Relaxed structures: VSnPtSe6

In VSnPtSe6, the spins of the V atoms were started parallel, alternating in sign from one plane of V to the next, or absent. Indices refer to the conventional cell of the ordered crystal (Cm). The atoms, the lattice and the sizes of the moments relaxed in each state.

VSnPtSe6 (Cm), spins alternating (001) planes, relaxed in rVV10:
{"group": "Cm", "cell": {"a": 19.99, "b": 3.766, "c": 5.602, "beta": 91.39}, "sites": [["Pt", "2a", 0.1682, 0.5, 0.9984], ["Se", "2a", 0.0651, 0.5, 0.7182], ["Se", "2a", 0.1199, 0, 0.2486], ["Se", "2a", 0.2238, 0, 0.7604], ["Se", "2a", 0.2776, 0.5, 0.2572], ["Se", "2a", 0.3779, 0.5, 0.7423], ["Se", "2a", 0.4365, 0, 0.2745], ["Sn", "2a", 0.4987, 0.5, 0.9876], ["V", "2a", 0.3323, 0, 0.0128]]}

VSnPtSe6 (Cm), spins alternating (010) planes, relaxed in rVV10:
{"group": "Cm", "cell": {"a": 19.952, "b": 3.765, "c": 5.618, "beta": 91.26}, "sites": [["Pt", "2a", 0.1683, 0.5, 0.998], ["Se", "2a", 0.0651, 0.5, 0.719], ["Se", "2a", 0.1199, 0, 0.2478], ["Se", "2a", 0.2241, 0, 0.7602], ["Se", "2a", 0.2775, 0.5, 0.2573], ["Se", "2a", 0.378, 0.5, 0.7425], ["Se", "2a", 0.4363, 0, 0.2743], ["Sn", "2a", 0.4986, 0.5, 0.9878], ["V", "2a", 0.3323, 0, 0.013]]}

VSnPtSe6 (started in Cm), spins alternating (110) planes, relaxed in rVV10:
18
Lattice="-5.5674 0.0022 0.0011 0.002 -1.4008 -7.4093 0.2278 -10.205 0.0048" pbc="T T T"
Sn -0.039 -1.424 -7.404
Se -1.395 -3.809 -6.956
Se -4.05 -5.783 -6.582
Pt 0.152 -7.943 -6.177
Se -1.362 -9.976 -5.794
Se -4.004 -2.315 -5.314
V -5.461 -4.337 -4.938
Se -1.2 -6.498 -4.532
Se -3.986 -8.532 -4.145
Sn -0.04 -0.724 -3.7
Se -1.395 -3.109 -3.252
Se -4.051 -5.083 -2.876
Pt 0.151 -7.243 -2.472
Se -1.363 -9.276 -2.089
Se -4.005 -1.615 -1.609
V -5.464 -3.634 -1.233
Se -1.2 -5.797 -0.828
Se -3.987 -7.832 -0.44

VSnPtSe6 (Cm), no spin, relaxed in rVV10:
{"group": "Cm", "cell": {"a": 20.247, "b": 3.739, "c": 5.614, "beta": 92.09}, "sites": [["Pt", "2a", 0.3315, 0, 0.9997], ["Se", "2a", 0.0693, 0.5, 0.7232], ["Se", "2a", 0.1249, 0, 0.2569], ["Se", "2a", 0.2227, 0, 0.7515], ["Se", "2a", 0.2752, 0.5, 0.2311], ["Se", "2a", 0.3786, 0.5, 0.7469], ["Se", "2a", 0.4346, 0, 0.284], ["Sn", "2a", 0.4992, 0.5, 0.0185], ["V", "2a", 0.1639, 0.5, 0.9881]]}
